Orthorhombic MgLuCu2 from first principles

MgLuCu2 was built from MgYCu2 (Fm-3m) by replacing Y by Lu, then relaxing it anew from a structure of space group Amm2.

r2SCAN: meta-GGA DFT (our DFT code), gave the structure
HSE06: hybrid DFT (our DFT code), relaxed for itself
PBEsol: plane-wave DFT (our DFT code), relaxed for itself
MACE-MPA-0: machine-learned potential, relaxed for itself

Computing times, on virtual CPUs of a shared AMD EPYC server
Method | k-points | One run
r2SCAN (our DFT code) | 9×10×10 | 1.7 min on 1 CPU
r2SCAN (VASP) | 9×10×10 | not given
PBEsol (our DFT code) | 9×10×10 | 65 s on 1 CPU
r2SCAN-L (VASP) | 9×10×10 | not given
HSE06 (our DFT code) | 7×8×8 | 86 s on 4 CPUs
MACE-MPA-0 | n/a | under 1 s on 1 CPU
One run is the wall time to compute the 4-atom cell from scratch, at fixed geometry with those k-points, plus any analysis of its bands, orbitals and charges, which differs between methods.

The Fermi velocity is from interpolated bands, which at times puts it 10 to 20% too low. HSE06 tends to make a metal's bands too wide and its moments too large, so a GGA is often nearer to measurement. The density of states is a broadened average over interpolated bands, and can be 20% or more from the value at the Fermi level itself.

The crystal is orthorhombic, Amm2 (No. 38), with a = 4.006 Å, b = 3.592 Å, c = 10.150 Å. Its sites are Mg 2b (1/2, 0, 0.2931); Cu 2a (0, 0, 0.7196), 2b (1/2, 0, 0.5815); Lu 2a (0, 0, 0.0006).

At 0 K, PBEsol finds no imaginary vibration at the zone centre. In r2SCAN another structure, of space group Fm-3m, lies 25 meV/atom lower.

Property | Method and value
Formation energy (eV/atom) | r2SCAN gives −0.163, HSE06 gives −0.156, PBEsol gives −0.149, MACE-MPA-0 gives −0.186
Volume per atom (Å³) | r2SCAN gives 18.26, HSE06 gives 19.09, PBEsol gives 17.91, MACE-MPA-0 gives 18.62
Bulk modulus (GPa) | PBEsol gives 75, MACE-MPA-0 gives 62
Density of states at E_F (states/eV per atom) | r2SCAN gives 0.55, HSE06 gives 0.48, PBEsol gives 0.58
Shear modulus (GPa) | PBEsol gives 30, MACE-MPA-0 gives 26
Debye temperature from elasticity (K) | PBEsol gives 254, MACE-MPA-0 gives 239
Highest phonon at Γ (cm⁻¹) | HSE06 gives 217, PBEsol gives 231, MACE-MPA-0 gives 198
Mean Fermi velocity (10⁵ m/s) | r2SCAN gives 5.2, HSE06 gives 6.0, PBEsol gives 4.9

It has no band gap in r2SCAN. It has none in HSE06 either.